Relaxed structures: WCr5

Films of WCr5 were cut with (100) or (110) faces. Each has the bulk's composition, and bare surfaces. Indices refer to the conventional cell of the ordered crystal (C2/m). On the cubic axes of the simpler crystal in which Cr and W aren't told apart, (100) is of the type {100} and (110) is of the type {310}. The in-plane lattice was held at the bulk's, and all atoms relaxed.

WCr5 (C2/m), relaxed in r2SCAN:
{"group": "C2/m", "cell": {"a": 9.15, "b": 2.903, "c": 5.797, "beta": 108.33}, "sites": [["Cr", "2c", 0, 0, 0.5], ["Cr", "4i", 0.1683, 0.5, 0.8262], ["Cr", "4i", 0.1711, 0.5, 0.3419], ["W", "2a", 0, 0, 0]]}

WCr5 (C2/m), relaxed in r2SCAN+rVV10:
{"group": "C2/m", "cell": {"a": 9.129, "b": 2.896, "c": 5.783, "beta": 108.33}, "sites": [["Cr", "2c", 0, 0, 0.5], ["Cr", "4i", 0.1683, 0.5, 0.8262], ["Cr", "4i", 0.1711, 0.5, 0.3419], ["W", "2a", 0, 0, 0]]}

The (100) surface of WCr5 (C2/m), 8.6 Å film, relaxed in r2SCAN:
12
Lattice="2.9033 0 0 0 5.7971 0 0 0 20.277" pbc="T T F"
Cr 0 0.339 6.617
Cr 0 2.575 6.635
W 1.452 4.359 7.865
Cr 1.452 1.462 8.071
Cr 0 0.027 9.442
Cr 0 2.901 9.469
Cr 1.452 1.455 10.835
Cr 1.452 4.378 10.808
Cr 0 0.02 12.206
W 0 2.92 12.412
Cr 1.452 4.703 13.642
Cr 1.452 1.143 13.66

The (100) surface of WCr5 (C2/m), 8.6 Å film, relaxed in PBEsol:
12
Lattice="2.8879 0 0 0 5.7682 0 0 0 20.277" pbc="T T F"
Cr 0 0.326 6.636
Cr 0 2.569 6.657
W 1.444 4.336 7.87
Cr 1.444 1.453 8.095
Cr 0 0.028 9.436
Cr 0 2.886 9.472
Cr 1.444 1.447 10.841
Cr 1.444 4.357 10.805
Cr 0 0.021 12.182
W 0 2.906 12.407
Cr 1.444 1.148 13.641
Cr 1.444 4.674 13.62

The (100) surface of WCr5 (C2/m), 8.6 Å film, relaxed in r2SCAN+rVV10:
12
Lattice="2.8965 0 0 0 5.7831 0 0 0 20.277" pbc="T T F"
Cr 0 0.336 6.619
Cr 0 2.571 6.637
W 1.448 4.348 7.869
Cr 1.448 1.458 8.076
Cr 0 0.027 9.443
Cr 0 2.893 9.47
Cr 1.448 1.451 10.834
Cr 1.448 4.368 10.807
Cr 0 0.02 12.201
W 0 2.913 12.408
Cr 1.448 4.69 13.64
Cr 1.448 1.142 13.658

The (110) surface of WCr5 (C2/m), 11.0 Å film, relaxed in r2SCAN:
24
Lattice="5.7971 -0.0005 0 -1.4388 4.5792 0 0 0 23.0313" pbc="T T F"
Cr 4.22 0.814 6.682
Cr 1.536 0.958 6.697
W 4.368 3.63 7.287
Cr 1.461 3.759 7.462
Cr 0.043 1.784 8.273
Cr 2.861 1.796 8.298
Cr 2.881 4.562 9.247
Cr 1.48 0.005 9.252
Cr 1.457 2.724 10.15
W 4.363 2.732 10.119
Cr 2.875 0.864 11.044
Cr 0.05 0.888 11.052
Cr 0.045 3.695 11.987
Cr 2.869 3.671 11.979
Cr 1.463 1.835 12.882
W 4.353 1.826 12.912
Cr -1.4 4.576 13.784
Cr 1.44 4.554 13.779
Cr 0.059 2.763 14.734
Cr 2.877 2.775 14.758
Cr 1.458 0.8 15.57
W 4.348 0.929 15.744
Cr 1.384 3.601 16.335
Cr 4.496 3.745 16.35

The (110) surface of WCr5 (C2/m), 11.0 Å film, relaxed in PBEsol:
24
Lattice="5.7682 0 0 -1.4313 4.554 0 0 0 23.0313" pbc="T T F"
Cr 4.2 0.797 6.711
Cr 1.517 0.959 6.732
W 4.345 3.601 7.305
Cr 1.459 3.721 7.468
Cr 0.042 1.775 8.295
Cr 2.845 1.789 8.322
Cr 1.473 0.003 9.262
Cr 2.87 4.536 9.258
W 4.342 2.715 10.126
Cr 1.449 2.705 10.152
Cr 2.861 0.858 11.05
Cr 0.05 0.882 11.057
Cr 0.045 3.676 11.981
Cr 2.855 3.652 11.974
Cr 1.457 1.829 12.879
W 4.332 1.819 12.905
Cr 1.432 4.532 13.769
Cr -1.396 4.552 13.773
Cr 0.061 2.746 14.709
Cr 2.864 2.759 14.736
Cr 1.447 0.813 15.563
W 4.328 0.933 15.726
Cr 1.389 3.575 16.3
Cr 4.474 3.737 16.32

The (110) surface of WCr5 (C2/m), 11.0 Å film, relaxed in r2SCAN+rVV10:
24
Lattice="5.7831 -0.0005 0 -1.4354 4.5685 0 0 0 23.0313" pbc="T T F"
Cr 4.206 0.81 6.687
Cr 1.53 0.967 6.703
W 4.359 3.617 7.291
Cr 1.46 3.745 7.47
Cr 0.042 1.78 8.281
Cr 2.854 1.793 8.306
Cr 1.476 0.006 9.255
Cr 2.875 4.552 9.251
W 4.353 2.726 10.123
Cr 1.453 2.717 10.153
Cr 2.868 0.862 11.045
Cr 0.05 0.885 11.053
Cr 0.045 3.686 11.986
Cr 2.863 3.663 11.978
Cr 1.459 1.831 12.878
W 4.343 1.822 12.909
Cr 1.437 4.543 13.776
Cr -1.397 4.565 13.78
Cr 0.058 2.755 14.725
Cr 2.871 2.768 14.75
Cr 1.453 0.804 15.562
W 4.337 0.93 15.74
Cr 1.383 3.582 16.328
Cr 4.49 3.738 16.344
